Computed properties of Fe2Co2Al7 (C2/m)

The starting structure is a calculated one from the Alexandria database (agm005572002).

Method
r2SCAN: meta-GGA DFT (our DFT code), gave the structure
HSE06: hybrid DFT (our DFT code), at the r2SCAN geometry
PBEsol: plane-wave DFT (our DFT code), relaxed for itself

Computing times, on virtual CPUs of a shared AMD EPYC server
Method | k-points | One run
r2SCAN (our DFT code) | 7×7×5 | 1.7 min on 2 CPUs
r2SCAN (VASP) | 7×7×5 | not given
PBEsol (our DFT code) | 7×7×5 | 79 s on 1 CPU
MVS (VASP) | 7×7×5 | not given
r2SCAN (our DFT code, second run) | 7×7×5 | 1.7 min on 1 CPU
HSE06 (our DFT code) | 7×7×5 | 86 s on 8 CPUs
HSE03 (our DFT code) | 7×7×5 | 86 s on 8 CPUs
PBEsol+DMFT (w2dynamics) | 8×8×6 | not given
One run is the wall time to compute the 11-atom cell from scratch, at fixed geometry with those k-points, plus any analysis of its bands, orbitals and charges, which differs between methods. DMFT's k-points and times are for primitive cells, which can have fewer atoms, and one run covers its bands and all the iterations of its loop.

r2SCAN tends to overstate a metal's moments. HSE06 tends to make a metal's bands too wide and its moments too large, so a GGA is often nearer to measurement. Bulk Fe2Co2Al7 was computed with parallel spins. At its relaxed geometry under PBEsol, one antiparallel start ends within 15 meV per magnetic atom, so the true order is left open. That test may not hold for r2SCAN, which finds much larger moments.

Structure
The crystal is monoclinic (C2/m). Its primitive cell in extended XYZ format, in Å:
11
Lattice="3.052 -3.7866 -0.0081 3.052 3.7866 -0.0081 -1.3672 0 6.3026" pbc="T T T"
Al -0.684 0 3.151
Al -0.156 0 5.86
Al 4.893 0 0.427
Al 3.388 -1.519 4.378
Al 1.349 1.519 1.908
Al 1.349 -1.519 1.908
Al 3.388 1.519 4.378
Fe 1.496 0 3.984
Fe 3.241 0 2.302
Co 3.052 -1.57 -0.008
Co 3.052 1.57 -0.008

Properties
Formation energy (eV/atom): r2SCAN gives −0.311, PBEsol gives −0.393
Spin moment per atom (μB): r2SCAN gives 0.46, HSE06 gives 0.55, PBEsol gives 0.18
Volume per atom (Å³): r2SCAN gives 13.24, PBEsol gives 12.90
Bulk modulus (GPa): PBEsol gives 144

It has no band gap in r2SCAN, and the states at the Fermi level are mainly Fe d and Co d. It has none in HSE06 or HSE03 either. The force field EAM disagrees on the volume per atom, giving 15.13 Å³. Dynamical mean-field theory (PBEsol+DMFT in w2dynamics; U = 7.3 eV and J = 0.88 eV on Co d; U = 6.6 eV and J = 0.82 eV on Fe d) describes the paramagnet at 600 K. Such results depend on U and J. The paramagnet is a Fermi liquid. It has a mass enhancement of 1.7 and no large unscreened d moment.

Stability
At 0 K, PBEsol finds no imaginary vibration at the zone centre.